Ga3AlB2N6 (Amm2)

The starting structure is that of BN (P6_3/mmc), with 1/2 of the B replaced by Ga and 1/6 of the B replaced by Al in one ordered arrangement.

Structure relaxed by rev-vdW-DF2 in the program VASP. Also run on that structure: the hybrid HSE06@PBE (GPAW) and r2SCAN+rVV10 (VASP).

Computing times, on virtual CPUs of a shared server
Method | k-points | One run
rev-vdW-DF2 (VASP) | 8×8×4 | not given
r2SCAN+rVV10 (VASP) | 8×8×4 | not given
HSE06@PBE (GPAW) | 5×5×2 | 11 min on 4 CPUs
One run is the wall time to compute the 12-atom cell from scratch, at fixed geometry with those k-points, plus any analysis of its bands, orbitals and charges, which differs between methods.

A machine-learned potential finds that this structure, once disturbed, distorts and gains at least 187 meV per atom.

The crystal is orthorhombic (Amm2). Its primitive cell in POSCAR format:
Ga3AlB2N6
1.0
0 2.9013 0
0 -1.4506 -7.88
-6.6192 0 0
B N Al Ga
2 6 1 3
Direct
0.9863 0.9726 0.5
0.3455 0.6909 0
0.4349 0.8698 0
0.8962 0.7924 0.5
0.8029 0.6058 0
0.2181 0.4362 0.5
0.1176 0.2351 0
0.5302 0.0605 0.5
0.3317 0.6635 0.5
0.0026 0.0051 0
0.6482 0.2964 0.5
0.6858 0.3716 0

Al has 3 N at 1.77 to 1.79 Å; Ga has 3 N at 1.80 to 1.86 Å; B has 3 N at 1.41 to 1.61 Å.

Property | Method and value
Band gap (eV) | rev-vdW-DF2 gives 2.03, HSE06@PBE gives 3.31, r2SCAN+rVV10 gives 2.32
Formation energy (eV/atom) | rev-vdW-DF2 gives −0.490
Volume per atom (Å³) | rev-vdW-DF2 gives 12.61
Harmonic-mean electron mass (m_e) | rev-vdW-DF2 gives 0.339

In rev-vdW-DF2 the gap is direct; the valence edge is mainly N p.